Relaxed structures: Sn3C2Ge

The amount of Ga in Sn3C2Ge was varied, by putting it in place of one Sn atom (next to 4 C) in cells of 36 and 12 atoms. In each cell the atoms and the lattice relaxed.

Sn3C2Ge (P63mc), relaxed in PBEsol (GPAW):
{"group": "P6_3mc", "cell": {"a": 3.755, "c": 19.166}, "sites": [["C", "2a", 0, 0, 0.3835], ["C", "2b", "1/3", "2/3", 0.0323], ["Ge", "2b", "1/3", "2/3", 0.7125], ["Sn", "2a", 0, 0, 0.4986], ["Sn", "2b", "1/3", "2/3", 0.1465], ["Sn", "2b", "1/3", "2/3", 0.8497]]}

Sn3C2Ge (P63mc), relaxed in AM05 (Quantum ESPRESSO):
{"group": "P6_3mc", "cell": {"a": 3.764, "c": 19.183}, "sites": [["C", "2a", 0, 0, 0.3834], ["C", "2b", "1/3", "2/3", 0.0324], ["Ge", "2b", "1/3", "2/3", 0.7124], ["Sn", "2a", 0, 0, 0.4986], ["Sn", "2b", "1/3", "2/3", 0.1467], ["Sn", "2b", "1/3", "2/3", 0.8496]]}

Ga substituting for Sn (next to 4 C) in Sn3C2Ge (P63mc), 5.56% Ga, relaxed in r2SCAN (VASP):
{"group": "P31m", "cell": {"a": 6.501, "c": 19.16}, "sites": [["C", "1a", 0, 0, 0.3885], ["C", "1a", 0, 0, 0.8829], ["C", "2b", "1/3", "2/3", 0.384], ["C", "2b", "1/3", "2/3", 0.8831], ["C", "3c", 0, 0.3334, 0.0331], ["C", "3c", 0, 0.6794, 0.5301], ["Ga", "1a", 0, 0, 0.4974], ["Ge", "3c", 0, 0.3371, 0.7109], ["Ge", "3c", 0, 0.6668, 0.214], ["Sn", "1a", 0, 0, 0.9985], ["Sn", "2b", "1/3", "2/3", 0.4996], ["Sn", "2b", "1/3", "2/3", 0.9985], ["Sn", "3c", 0, 0.3333, 0.148], ["Sn", "3c", 0, 0.3336, 0.8479], ["Sn", "3c", 0, 0.6706, 0.3525], ["Sn", "3c", 0, 0.6715, 0.6437]]}

Ga substituting for Sn (next to 4 C) in Sn3C2Ge (P63mc), 5.56% Ga, relaxed in PBEsol (GPAW):
{"group": "P31m", "cell": {"a": 6.437, "c": 19.238}, "sites": [["C", "1a", 0, 0, 0.1166], ["C", "1a", 0, 0, 0.612], ["C", "2b", "1/3", "2/3", 0.1164], ["C", "2b", "1/3", "2/3", 0.6154], ["C", "3c", 0, 0.3224, 0.4703], ["C", "3c", 0, 0.6667, 0.9676], ["Ga", "1a", 0, 0, 0.5027], ["Ge", "3c", 0, 0.3334, 0.7847], ["Ge", "3c", 0, 0.6606, 0.288], ["Sn", "1a", 0, 0, 0.002], ["Sn", "2b", "1/3", "2/3", 0.0019], ["Sn", "2b", "1/3", "2/3", 0.5005], ["Sn", "3c", 0, 0.3265, 0.3578], ["Sn", "3c", 0, 0.3297, 0.6466], ["Sn", "3c", 0, 0.6665, 0.1511], ["Sn", "3c", 0, 0.6668, 0.8539]]}

Ga substituting for Sn (next to 4 C) in Sn3C2Ge (P63mc), 5.56% Ga, relaxed in LDA (CP2K):
{"group": "P31m", "cell": {"a": 6.369, "c": 18.859}, "sites": [["C", "1a", 0, 0, 0.1169], ["C", "1a", 0, 0, 0.6122], ["C", "2b", "1/3", "2/3", 0.1167], ["C", "2b", "1/3", "2/3", 0.616], ["C", "3c", 0, 0.3222, 0.4693], ["C", "3c", 0, "2/3", 0.9667], ["Ga", "1a", 0, 0, 0.5022], ["Ge", "3c", 0, 0.3332, 0.7861], ["Ge", "3c", 0, 0.6619, 0.289], ["Sn", "1a", 0, 0, 0.0017], ["Sn", "2b", "1/3", "2/3", 0.0017], ["Sn", "2b", "1/3", "2/3", 0.5005], ["Sn", "3c", 0, 0.3279, 0.3559], ["Sn", "3c", 0, 0.3297, 0.6481], ["Sn", "3c", 0, 0.6665, 0.1524], ["Sn", "3c", 0, 0.6668, 0.8521]]}

Ga substituting for Sn (next to 4 C) in Sn3C2Ge (P63mc), 16.7% Ga, relaxed in r2SCAN (VASP):
12
Lattice="3.6838 0 0 -1.8419 3.1903 0 0 0 19.2746" pbc="T T T"
C 0 2.127 0.63
Sn 0 2.127 2.827
Ge 1.842 1.063 4.241
Sn 1.842 1.063 7.006
C 0 0 7.527
Ga 0 0 9.633
C 1.842 1.063 10.111
Sn 1.842 1.063 12.227
Ge 0 2.127 13.667
Sn 0 2.127 16.3
C 0 0 17.009
Sn 0 0 19.214

Ga substituting for Sn (next to 4 C) in Sn3C2Ge (P63mc), 16.7% Ga, relaxed in PBEsol (GPAW):
12
Lattice="3.656 0 0 -1.828 3.1662 0 0 0 19.3207" pbc="T T T"
C 0 2.111 0.621
Sn 0 2.111 2.809
Ge 1.828 1.055 4.263
Sn 1.828 1.055 7.022
C 0 0 7.534
Ga 0 0 9.66
C 1.828 1.055 10.133
Sn 1.828 1.055 12.24
Ge 0 2.111 13.721
Sn 0 2.111 16.361
C 0 0 17.059
Sn 0 0 19.259

Ga substituting for Sn (next to 4 C) in Sn3C2Ge (P63mc), 16.7% Ga, relaxed in AM05 (Quantum ESPRESSO):
12
Lattice="3.6584 0 0 -1.8292 3.1683 0 0 0 19.3146" pbc="T T T"
C 0 2.112 0.622
Sn 0 2.112 2.814
Ge 1.829 1.056 4.265
Sn 1.829 1.056 7.03
C 0 0 7.553
Ga 0 0 9.656
C 1.829 1.056 10.119
Sn 1.829 1.056 12.233
Ge 0 2.112 13.708
Sn 0 2.112 16.345
C 0 0 17.048
Sn 0 0 19.251

Ga substituting for Sn (next to 4 C) in Sn3C2Ge (P63mc), 16.7% Ga, relaxed in LDA (CP2K):
12
Lattice="3.6143 0 0 -1.8072 3.1301 0 0 0 18.9812" pbc="T T T"
C 0 2.087 0.616
Sn 0 2.087 2.78
Ge 1.807 1.043 4.168
Sn 1.807 1.043 6.881
C 0 0 7.398
Ga 0 0 9.493
C 1.807 1.043 9.977
Sn 1.807 1.043 12.055
Ge 0 2.087 13.468
Sn 0 2.087 16.055
C 0 0 16.752
Sn 0 0 18.918
